Relaxed structures: GaN

In GaN, every Ga atom was replaced by B, Al, Sc or In. Each began in the structure of GaN, and the atoms and the lattice relaxed within its symmetry.

ScN (F-43m), relaxed in PBE (Quantum ESPRESSO):
{"group": "F-43m", "cell": {"a": 4.887}, "sites": [["N", "4d", 0.25, 0.25, 0.75], ["Sc", "4a", 0, 0, 0]]}

ScN (F-43m), held on the lattice of GaN, relaxed in PBE (Quantum ESPRESSO):
{"group": "F-43m", "cell": {"a": 4.552}, "sites": [["N", "4d", 0.25, 0.25, 0.75], ["Sc", "4a", 0, 0, 0]]}
